Trigonal Rb2LaScS4 from first principles

This crystal was derived from Rb2YScS4 (P-3m1) by replacing Y by La.

How was it computed?
r2SCAN: meta-GGA DFT (our DFT code), gave the structure
HSE06: hybrid DFT (VASP), at the r2SCAN geometry
PBEsol: plane-wave DFT (our DFT code), relaxed for itself

Computing times, on virtual CPUs of a shared AMD EPYC server
Method | k-points | One run
r2SCAN (our DFT code) | 7×7×2 | 24 s on 1 CPU
PBEsol (our DFT code) | 7×7×2 | 17 s on 1 CPU
SCAN+rVV10 (VASP) | 7×7×2 | not given
HSE06 (VASP) | 4×4×1 | not given
HISS (our DFT code) | 4×4×1 | 29 s on 1 CPU
HSE06+BSE (VASP) | 8×8×2 | not given
One run is the wall time to compute the 8-atom cell from scratch, at fixed geometry with those k-points, plus any analysis of its bands, orbitals and charges, which differs between methods. The time of a method with +BSE in its name includes its semilocal bands and screening, but not the run whose gap it borrows.

The formation energy's elemental references include the S8 molecule.

Where are the atoms?
The crystal is trigonal (P-3m1). Its primitive cell in fractional coordinates:
a, b, c = 4.084, 4.084, 15.3 Å; α, β, γ = 90°, 90°, 120°
S 0.3333 0.6667 0.5856
S 0.6667 0.3333 0.4144
S 0.3333 0.6667 0.893
S 0.6667 0.3333 0.107
Sc 0 0 0.5
Rb 0.3333 0.6667 0.2604
Rb 0.6667 0.3333 0.7396
La 0 0 0

Rb has 6 S at 3.33 Å; La has 6 S at 2.87 Å; Sc has 6 S at 2.70 Å.

What does the calculation predict?
Property | Method and value
Band gap (eV) | r2SCAN gives 2.43, HSE06 gives 3.06, PBEsol gives 2.00
Formation energy (eV/atom) | r2SCAN gives −2.060, PBEsol gives −1.803
Volume per atom (Å³) | r2SCAN gives 27.63, PBEsol gives 26.62
Mean static permittivity | r2SCAN gives 14.7, PBEsol gives 15.6
Bulk modulus (GPa) | PBEsol gives 44
Harmonic-mean electron mass (m_e) | r2SCAN gives 0.856, PBEsol gives 0.733

In r2SCAN the gap is indirect; the valence edge is mainly S p; the conduction edge is mainly Sc d and La d.

What is known of its stability?
At 0 K, r2SCAN finds no imaginary vibration at the zone centre.